Relaxed structures: Mn2PAs

Films of Mn2PAs with (010) faces were cut to different thicknesses. Each has the bulk's composition, and bare surfaces. Indices refer to the conventional cell of the ordered crystal (Pmc21). The in-plane lattice was held at the bulk's, and all atoms relaxed.

Mn2PAs (Pmc21), spin-polarized, relaxed in PBEsol (GPAW):
{"group": "Pmc2_1", "cell": {"a": 3.249, "b": 5.906, "c": 5.278}, "sites": [["As", "2b", 0.5, 0.1759, 0.812], ["Mn", "2a", 0, 0.062, 0.4991], ["Mn", "2b", 0.5, 0.4476, 0.4927], ["P", "2a", 0, 0.3282, 0.1962]]}

The (010) surface of Mn2PAs (Pmc21), 5.9 Å film, spin-polarized, relaxed in PBEsol (GPAW):
8
Lattice="5.2771 0 0 0 3.2496 0 0 0 18.1656" pbc="T T F"
Mn 2.64 0 6.726
As 4.297 1.625 7.064
P 1.033 0 8.176
Mn 2.584 1.625 8.783
Mn 5.223 1.625 9.383
P 3.671 0 9.99
As 1.659 1.625 11.102
Mn 0.001 0 11.44

The (010) surface of Mn2PAs (Pmc21), 11.8 Å film, spin-polarized, relaxed in PBEsol (GPAW):
16
Lattice="5.2771 0 0 0 3.2496 0 0 0 24.0612" pbc="T T F"
Mn 2.659 0 6.713
As 4.341 1.625 7.04
P 1.044 0 8.181
Mn 2.616 1.625 8.759
Mn 5.204 1.625 9.387
P 3.645 0 10.112
As 1.627 1.625 10.99
Mn 5.25 0 11.664
Mn 2.611 0 12.397
As 4.266 1.625 13.071
P 1.006 0 13.95
Mn 2.566 1.625 14.674
Mn 5.255 1.625 15.302
P 3.682 0 15.88
As 1.702 1.625 17.021
Mn 0.021 0 17.348

The (010) surface of Mn2PAs (Pmc21), 17.7 Å film, spin-polarized, relaxed in PBEsol (GPAW):
24
Lattice="5.2771 0 0 0 3.2496 0 0 0 29.9568" pbc="T T F"
Mn 2.665 0 6.707
As 4.348 1.625 7.033
P 1.05 0 8.176
Mn 2.622 1.625 8.753
Mn 5.21 1.625 9.381
P 3.651 0 10.108
As 1.632 1.625 10.984
Mn 5.258 0 11.656
Mn 2.62 0 12.388
As 4.276 1.625 13.065
P 1.022 0 13.964
Mn 2.587 1.625 14.667
Mn 5.225 1.625 15.29
P 3.66 0 15.992
As 1.637 1.625 16.892
Mn 5.259 0 17.568
Mn 2.62 0 18.301
As 4.271 1.625 18.973
P 1.012 0 19.849
Mn 2.571 1.625 20.576
Mn 5.261 1.625 21.204
P 3.688 0 21.781
As 1.709 1.625 22.923
Mn 0.027 0 23.25
